Relaxed structures: Hf3Ru4Ge4

In Hf3Ru4Ge4, every Hf atom was replaced by Ti or Zr. Each began in the structure of Hf3Ru4Ge4, and the atoms and the lattice relaxed within its symmetry.

Ti3Ru4Ge4 (Immm), unstable to distortion according to a learned potential, relaxed in PBEsol (VASP):
{"group": "Immm", "cell": {"a": 3.778, "b": 6.884, "c": 12.891}, "sites": [["Ge", "4h", 0, 0.1899, 0.5], ["Ge", "4i", 0, 0, 0.219], ["Ru", "8l", 0, 0.299, 0.3266], ["Ti", "2a", 0, 0, 0], ["Ti", "4j", 0, 0.5, 0.1246]]}

Zr3Ru4Ge4 (Immm), relaxed in PBEsol (VASP):
{"group": "Immm", "cell": {"a": 3.91, "b": 6.911, "c": 13.227}, "sites": [["Ge", "4h", 0, 0.1953, 0.5], ["Ge", "4i", 0, 0, 0.2174], ["Ru", "8l", 0, 0.3004, 0.3255], ["Zr", "2a", 0, 0, 0], ["Zr", "4j", 0, 0.5, 0.1253]]}

Ti3Ru4Ge4 (Immm), held on the lattice of Hf3Ru4Ge4, relaxed in r2SCAN (VASP):
{"group": "Immm", "cell": {"a": 3.875, "b": 6.974, "c": 13.219}, "sites": [["Ge", "4h", 0, 0.1922, 0.5], ["Ge", "4i", 0, 0, 0.2185], ["Ru", "8l", 0, 0.2977, 0.3267], ["Ti", "2a", 0, 0, 0], ["Ti", "4j", 0, 0.5, 0.1275]]}

Ti3Ru4Ge4 (Immm), held on the lattice of Hf3Ru4Ge4, relaxed in PBEsol (VASP):
{"group": "Immm", "cell": {"a": 3.862, "b": 6.93, "c": 13.159}, "sites": [["Ge", "4h", 0, 0.1925, 0.5], ["Ge", "4i", 0, 0, 0.2175], ["Ru", "8l", 0, 0.2979, 0.326], ["Ti", "2a", 0, 0, 0], ["Ti", "4j", 0, 0.5, 0.1268]]}
